Computed properties of PbLaAuSeTe2 (Cmcm)

This crystal was built from SrLaAgSeTe2 (Cmcm) by replacing Sr by Pb, then replacing Ag by Au.

How was it computed?
HSE06: hybrid DFT (our DFT code), gave the structure
r2SCAN: meta-GGA DFT (our DFT code), relaxed for itself
PET-OMAD-S: machine-learned potential, relaxed for itself

Computing times, on virtual CPUs of a shared AMD EPYC server
Method | k-points | One run
HSE06 (our DFT code) | 5×5×2 | 71 s on 4 CPUs
r2SCAN (our DFT code) | 6×6×2 | 2.1 min on 1 CPU
LAK (VASP) | 6×6×2 | not given
TASK (VASP) | 6×6×2 | not given
CAM-B3LYP (VASP) | 3×3×1 | not given
PET-OMAD-S | n/a | under 1 s on 1 CPU
One run is the wall time to compute the 12-atom cell from scratch, at fixed geometry with those k-points, plus any analysis of its bands, orbitals and charges, which differs between methods. Semilocal runs correct the energies, forces and stresses of HSE06 (our DFT code) for a coarse k-mesh, and a single run's time leaves them out.

A machine-learned potential finds that this structure, once disturbed, distorts and gains at least 7 meV per atom. Spin-orbit coupling is left out of the properties listed below, though the crystal holds Pb and Te. The HSE06 k-mesh is coarse, which can put its gap about 0.05 eV off.

What does the calculation predict?
Property | Method and value
Band gap (eV) | HSE06 gives 1.24, r2SCAN gives 0.93
Formation energy (eV/atom) | HSE06 gives −0.974, r2SCAN gives −0.986, PET-OMAD-S gives −0.812
Volume per atom (Å³) | HSE06 gives 29.70, r2SCAN gives 29.99, PET-OMAD-S gives 28.36
Bulk modulus (GPa) | PET-OMAD-S gives 47
Harmonic-mean electron mass (m_e) | r2SCAN gives 0.248
Harmonic-mean hole mass (m_e) | r2SCAN gives 0.53

In HSE06 the gap is indirect. CAM-B3LYP typically makes a semiconductor's gap 2.5 eV too wide. The hybrid CAM-B3LYP in the program VASP disagrees on the band gap, giving 3.89 eV. PBEsol in our DFT code disagrees on the band gap, giving 0.59 eV.

What is known of its stability?
At 0 K, HSE06 finds it unstable, with imaginary vibration at the zone centre (down to 31i cm⁻¹).

Where are the atoms?
The crystal is orthorhombic, Cmcm (No. 63), with a = 4.380 Å, b = 14.741 Å, c = 11.038 Å. Its sites are Se 4c (0, 0.0837, 3/4); Pb 4c (0, 0.2550, 1/4); Au 4c (0, 0.5255, 1/4); Te 8f (0, 0.6534, 0.0666); La 4a (0, 0, 0).